Computed properties of Sc3GaO (Cmcm)

This crystal was built from Y3GaO (Cmcm) by replacing Y by Sc.

Method
The geometry is from r2SCAN (our DFT code, 500 eV cutoff) under symmetry constraints. Values from the hybrid HSE06 (our DFT code) and PBEsol (our DFT code) follow a separate relaxation.

Computing times, on virtual CPUs of a shared AMD EPYC server
Method | k-points | One run
r2SCAN (our DFT code) | 9×9×3 | 51 s on 1 CPU
PBEsol (our DFT code) | 9×9×3 | 35 s on 1 CPU
TASK (VASP) | 9×9×3 | not given
r2SCAN+rVV10 (our DFT code) | 9×9×3 | 36 s on 1 CPU
HSEsol+SOC (our DFT code) | 9×9×3 | 4.2 min on 16 CPUs
HSE06 (our DFT code) | 9×9×3 | 58 s on 6 CPUs
One run is the wall time to compute the 10-atom cell from scratch, at fixed geometry with those k-points, plus any analysis of its bands, orbitals and charges, which differs between methods.

HSE06 tends to make a metal's bands too wide and its moments too large, so a GGA is often nearer to measurement. The density of states is a broadened average over interpolated bands, and can be 20% or more from the value at the Fermi level itself.

Structure
The crystal is orthorhombic (Cmcm). Its primitive cell in JSON:
{"lattice_angstrom": [[1.6787, -5.6876, 0.0], [1.6787, 5.6876, 0.0], [0.0, 0.0, 8.7208]], "species": ["O", "O", "Ga", "Ga", "Sc", "Sc", "Sc", "Sc", "Sc", "Sc"], "fractional": [[0.0, 0.0, 0.0], [0.0, 0.0, 0.5], [0.2545, 0.7455, 0.25], [0.7455, 0.2545, 0.75], [0.9543, 0.0457, 0.25], [0.0457, 0.9543, 0.75], [0.627, 0.373, 0.0463], [0.373, 0.627, 0.9537], [0.373, 0.627, 0.5463], [0.627, 0.373, 0.4537]]}

Properties
Formation energy (eV/atom): r2SCAN gives −1.671, HSE06 gives −1.599, PBEsol gives −1.603
Volume per atom (Å³): r2SCAN gives 16.65, HSE06 gives 16.70, PBEsol gives 16.20
Bulk modulus (GPa): r2SCAN gives 107, PBEsol gives 108
Density of states within 0.4 eV of E_F (states/eV per atom): r2SCAN gives 0.63, HSE06 gives 0.48, PBEsol gives 0.69
Shear modulus (GPa): r2SCAN gives 76, PBEsol gives 75

It has no band gap in r2SCAN, and the states at the Fermi level are mainly Sc d. It has none in HSEsol+SOC or HSE06 either.

Stability
At 0 K, PBEsol finds no imaginary vibration at the zone centre.